Crystal record: TiNb7Al4C4 (P3m1)

The starting structure is that of Nb2AlC (P6_3/mmc), with 1/8 of the Nb replaced by Ti in one ordered arrangement.

Our DFT code relaxed the cell in r2SCAN, with our DFT code's soft PAW datasets, plane waves to 500 eV, Gaussian smearing of 0.1 eV. A copy was also relaxed with PBEsol (our DFT code), the machine-learned potential PET-OMat-S and the hybrid HSE06 (our DFT code).

Computing times, on virtual CPUs of a shared AMD EPYC server
Method | k-points | One run
r2SCAN (our DFT code) | 11×11×1 | 51 s on 1 CPU
r2SCAN (VASP) | 11×11×1 | not given
PBEsol (our DFT code) | 11×11×1 | 32 s on 1 CPU
r2SCAN+SOC (our DFT code) | 11×11×1 | 65 s on 2 CPUs
HSE06 (our DFT code) | 10×10×1 | 62 s on 4 CPUs
HISS (our DFT code) | 10×10×1 | 75 s on 4 CPUs
PET-OMat-S | n/a | under 1 s on 1 CPU
One run is the wall time to compute the 16-atom cell from scratch, at fixed geometry with those k-points, plus any analysis of its bands, orbitals and charges, which differs between methods.

The formation energy's elemental references include diamond-cubic C. HSE06 tends to make a metal's bands too wide and its moments too large, so a GGA is often nearer to measurement. The density of states is a broadened average over interpolated bands, and can be 20% or more from the value at the Fermi level itself.

The crystal is trigonal, P3m1 (No. 156), with a = 3.095 Å, c = 27.906 Å. Its sites are C 1a (0, 0, 0.0010), 1a (0, 0, 0.2475), 1a (0, 0, 0.4993), 1a (0, 0, 0.7501); Al 1b (1/3, 2/3, 0.3741), 1c (2/3, 1/3, 0.1264), 1b (1/3, 2/3, 0.8755), 1c (2/3, 1/3, 0.6247); Ti 1b (1/3, 2/3, 0.2071); Nb 1b (1/3, 2/3, 0.0457), 1c (2/3, 1/3, 0.2935), 1c (2/3, 1/3, 0.4546), 1b (1/3, 2/3, 0.5440), 1c (2/3, 1/3, 0.7948), 1c (2/3, 1/3, 0.9562), 1b (1/3, 2/3, 0.7054).

Formation energy (eV/atom): r2SCAN gives −0.661, PBEsol gives −0.621, PET-OMat-S gives −0.563, HSE06 gives −0.706
Bulk modulus (GPa): PBEsol gives 177, PET-OMat-S gives 157, HSE06 gives 178
Density of states within 0.4 eV of E_F (states/eV per atom): r2SCAN gives 0.36, PBEsol gives 0.37, HSE06 gives 0.31
Shear modulus (GPa): PBEsol gives 119, PET-OMat-S gives 101, HSE06 gives 123

At 0 K, PBEsol finds no imaginary vibration at the zone centre.